Relaxed structures: NaInO2

Biaxial strain was applied to NaInO2 in the (0001) plane. Positive strain is tensile. Indices refer to the conventional cell of the ordered crystal (R-3m). The atoms and the rest of the lattice relaxed, so that the only stress is the imposed one.

NaInO2 (R-3m), +0.8% biaxial strain in the (0001) plane, relaxed in PBE (VASP):
{"group": "R-3m", "cell": {"a": 3.312, "c": 16.534}, "sites": [["In", "3a", 0, 0, 0], ["Na", "3b", 0, 0, 0.5], ["O", "6c", 0, 0, 0.2623]]}

NaInO2 (R-3m), +1.6% biaxial strain in the (0001) plane, relaxed in PBE (VASP):
{"group": "R-3m", "cell": {"a": 3.338, "c": 16.461}, "sites": [["In", "3a", 0, 0, 0], ["Na", "3b", 0, 0, 0.5], ["O", "6c", 0, 0, 0.2625]]}

NaInO2 (R-3m), +2.4% biaxial strain in the (0001) plane, relaxed in PBE (VASP):
{"group": "R-3m", "cell": {"a": 3.365, "c": 16.385}, "sites": [["In", "3a", 0, 0, 0], ["Na", "3b", 0, 0, 0.5], ["O", "6c", 0, 0, 0.2628]]}

NaInO2 (R-3m), +2.4% biaxial strain in the (0001) plane, other dimensions held, relaxed in PBE (VASP):
{"group": "R-3m", "cell": {"a": 3.365, "c": 16.609}, "sites": [["In", "3a", 0, 0, 0], ["Na", "3b", 0, 0, 0.5], ["O", "6c", 0, 0, 0.2634]]}
